In4Ga2ScAlN8 (C2)

This crystal was derived from In2GaAlN4 (I-4; itself made from InAlN2 by substitution) by replacing 50% of the Al by Sc in an ordered pattern.

Method
Structure relaxed by PBE in a DFT program. Also run on that structure: the hybrid HSEsol. Relaxed separately: the machine-learned potential PET-MAD-S 1.6.

Computing times, on virtual CPUs of a shared Intel Xeon (Granite Rapids) server
Method | k-points | One run
PBE | 5×5×4 | 3.3 min on 1 CPU
r2SCAN+D3(BJ) | 5×5×4 | 2.4 min on 1 CPU
HSEsol | 3×3×2 | 5.4 min on 2 CPUs
PET-MAD-S 1.6 | n/a | under 1 s on 1 CPU
One run is the wall time to compute the 16-atom cell from scratch, at fixed geometry with those k-points, plus any analysis of its bands, orbitals and charges, which differs between methods.

Structure
Monoclinic, C2 (No. 5), with a = 6.829 Å, b = 9.573 Å, c = 6.835 Å, β = 90.0°
N 4c (0.482, 0.372, 0.256), 4c (0.018, 0.377, 0.225), 4c (0.273, 0.119, 0.017), 4c (0.242, 0.132, 0.481)
Sc 2b (0, 0.001, 1/2)
Al 2a (0, 0.499, 0)
Ga 4c (0.252, 0.250, 0.244)
In 2a (0, 0.001, 0), 2b (0, 0.500, 1/2), 4c (0.250, 0.750, 0.245)

Sc has 4 N at 2.08 Å; Al has 4 N at 1.93 to 1.94 Å; In has 4 N at 2.15 to 2.22 Å.

Properties
Band gap (eV): PBE gives 1.10, HSEsol gives 2.06
Formation energy (eV/atom): PBE gives −0.380, PET-MAD-S 1.6 gives −0.619
Volume per atom (Å³): PBE gives 13.96, PET-MAD-S 1.6 gives 13.62
Bulk modulus (GPa): PET-MAD-S 1.6 gives 154

In PBE the gap is direct in this ordered cell; the valence edge is mainly N p; the conduction edge is mainly N s and In s. The tight-binding model GFN1-xTB disagrees on the bulk modulus, giving 85 GPa.

Stability
At 0 K, PBE finds no imaginary vibration at the zone centre. Its PBE energy of mixing from In2GaAlN4 and In2GaScN4 in the I-4 structure is +9 meV/atom.